Orthorhombic AgTaSe2S from first principles

AgTaSe2S was derived from AgTaS3 (Cmcm) by replacing 66.7% of the S by Se in an ordered pattern.

VASP relaxed the cell in r2SCAN, with PBE PAW potentials (S, Se, Ag, Ta_pv), a 450 eV cutoff, Gaussian smearing of 0.1 eV. That geometry also served for the hybrid HSE06 (VASP). A copy was also relaxed with PBEsol (VASP) and the machine-learned potential PET-OMAD-S.

Computing times, on virtual CPUs of a shared AMD EPYC server
Method | k-points | One run
r2SCAN (VASP) | 9×9×4 | not given
r2SCAN (GPAW) | 9×9×4 | 7.2 min on 8 CPUs
PBEsol (VASP) | 9×9×4 | not given
MS-PBEl (VASP) | 9×9×4 | not given
HSE06 (VASP) | 5×5×2 | not given
PET-OMAD-S | n/a | under 1 s on 1 CPU
One run is the wall time to compute the 10-atom cell from scratch, at fixed geometry with those k-points, plus any analysis of its bands, orbitals and charges, which differs between methods.

The formation energy's elemental references include the S8 molecule.

The crystal is orthorhombic (Cmc21). Its primitive cell in POSCAR format:
AgTaSe2S
1.0
-3.487 0 0
-1.7435 7.3571 0
0 0 -8.0002
Se S Ag Ta
4 2 2 2
Direct
0.1024 0.7952 0.7453
0.8976 0.2048 0.2453
0.3357 0.3286 0.5813
0.6643 0.6714 0.0813
0.6836 0.6328 0.4404
0.3164 0.3672 0.9404
0.9849 0.0301 0.973
0.0151 0.9699 0.473
0.7387 0.5227 0.7601
0.2613 0.4773 0.2601

Ta has 3 S at 2.54 to 2.68 and 5 Se at 2.66 to 2.79 Å.

Band gap (eV): r2SCAN gives 0.25, HSE06 gives 0.61, PBEsol gives 0.06
Formation energy (eV/atom): r2SCAN gives −0.662, PBEsol gives −0.594, PET-OMAD-S gives −0.597
Volume per atom (Å³): r2SCAN gives 20.52, PBEsol gives 19.61, PET-OMAD-S gives 19.54
Bulk modulus (GPa): PET-OMAD-S gives 81

At 0 K, PET-OMAD-S finds a vibration that is very soft or unstable. Its r2SCAN energy of mixing from AgTaS3 and AgTaSe3 in the Cmcm structure is +9 meV/atom.